Crystal record: Cd6Cu (R-3)

Cd6Cu was built from Ag6Cu (R-3) by replacing Ag by Cd.

How was it computed?
We optimised the atoms and lattice with plane-wave r2SCAN in our DFT code, keeping the symmetry. For comparison we relaxed it with PBEsol (our DFT code), vdW-DF3-opt1 (Quantum ESPRESSO) and AM05 (VASP).

Computing times, on virtual CPUs of a shared AMD EPYC server
Method | k-points | One run
r2SCAN (our DFT code) | 8×8×8 | 88 s on 1 CPU
PBEsol (our DFT code) | 8×8×8 | 56 s on 1 CPU
vdW-DF3-opt1 (Quantum ESPRESSO) | 8×8×8 | not given
AM05 (VASP) | 8×8×8 | not given
r2SCAN+SOC (our DFT code) | 8×8×8 | 1.7 min on 2 CPUs
HSE06 (our DFT code) | 7×7×7 | 54 s on 8 CPUs
One run is the wall time to compute the 7-atom cell from scratch, at fixed geometry with those k-points, plus any analysis of its bands, orbitals and charges, which differs between methods.

r2SCAN: This metal's shear constants change too much with the k-mesh or smearing to give. vdW-DF3-opt1 is a nonlocal van der Waals functional of the third generation, whose exchange and kernel were fitted together to molecular dimers. The density of states is a broadened average over interpolated bands, and can be 20% or more from the value at the Fermi level itself.

What does the calculation predict?
Property | r2SCAN | PBEsol | vdW-DF3-opt1 | AM05
Formation energy (eV/atom) | 0.073 | 0.072 | 0.073 | 0.073
Volume per atom (Å³) | 20.63 | 19.34 | 19.60 | 19.49
Bulk modulus (GPa) | 52 | 61 | n/a | n/a
Density of states at E_F (states/eV per atom) | 0.29 | 0.34 | 0.34 | 0.35
Highest phonon at Γ (cm⁻¹) | n/a | 147 | n/a | n/a

It has no band gap in r2SCAN, and the states at the Fermi level are mainly Cd p and Cd s. It has none in HSE06 either. The machine-learned potential PET-MAD-S 1.6 has no result, as it relaxes the crystal to another structure.

What is known of its stability?
In r2SCAN it is unstable against its elements.

Where are the atoms?
The crystal is trigonal (R-3). Its primitive cell in POSCAR format:
Cd6Cu
1.0
3.8085 2.1989 2.8737
-3.8085 2.1989 2.8737
0 -4.3977 2.8737
Cu Cd
1 6
Direct
0 0 0
0.7384 0.8799 0.444
0.2616 0.1201 0.556
0.444 0.7384 0.8799
0.556 0.2616 0.1201
0.8799 0.444 0.7384
0.1201 0.556 0.2616